Relaxed structures: HfPdSi

The amount of Zr in HfPdSi was varied, by putting it in place of one Hf atom in cells of 24 and 12 atoms. In each cell the atoms and the lattice relaxed.

Zr substituting for Hf in HfPdSi (Pnma), 12.5% Zr, relaxed in PBEsol (VASP):
24
Lattice="-6.5359 3.8463 -0.0008 6.5359 3.8463 0.0008 -0.0009 -3.8463 -7.5311" pbc="T T T"
Pd -2.335 0.962 -7.065
Pd 4.203 0.962 -7.06
Si -4.84 0.962 -6.593
Si 1.698 0.962 -6.601
Hf -0.18 -0.961 -6.186
Hf -0.18 2.884 -6.186
Hf -3.448 2.887 -5.115
Hf 3.088 2.883 -5.114
Si -1.568 0.962 -4.705
Si 4.965 0.962 -4.699
Pd 0.934 0.962 -4.234
Pd 0.931 4.808 -4.233
Pd -0.928 -0.965 -3.304
Pd -0.928 2.888 -3.304
Si -4.971 2.888 -2.83
Si 1.565 2.882 -2.829
Zr -3.091 0.962 -2.419
Hf 3.447 0.962 -2.417
Hf 0.179 0.962 -1.345
Hf 0.178 4.808 -1.347
Si -1.697 2.887 -0.936
Si 4.839 2.882 -0.935
Pd -4.204 2.892 -0.458
Pd 2.332 2.878 -0.458

Zr substituting for Hf in HfPdSi (Pnma), 25% Zr, relaxed in PBEsol (VASP):
12
Lattice="0 -3.8483 0 -6.5457 0 -0.0013 -0.0015 0 -7.5364" pbc="T T T"
Pd -2.336 -2.886 -7.066
Si -4.846 -2.886 -6.604
Hf -0.18 -0.962 -6.19
Hf -3.453 -0.962 -5.121
Si -1.571 -2.886 -4.707
Pd -5.613 -2.886 -4.24
Pd -0.923 -0.962 -3.311
Si -4.983 -0.962 -2.833
Zr -3.095 -2.886 -2.419
Hf -6.368 -2.886 -1.348
Si -1.7 -0.962 -0.936
Pd -4.215 -0.962 -0.451
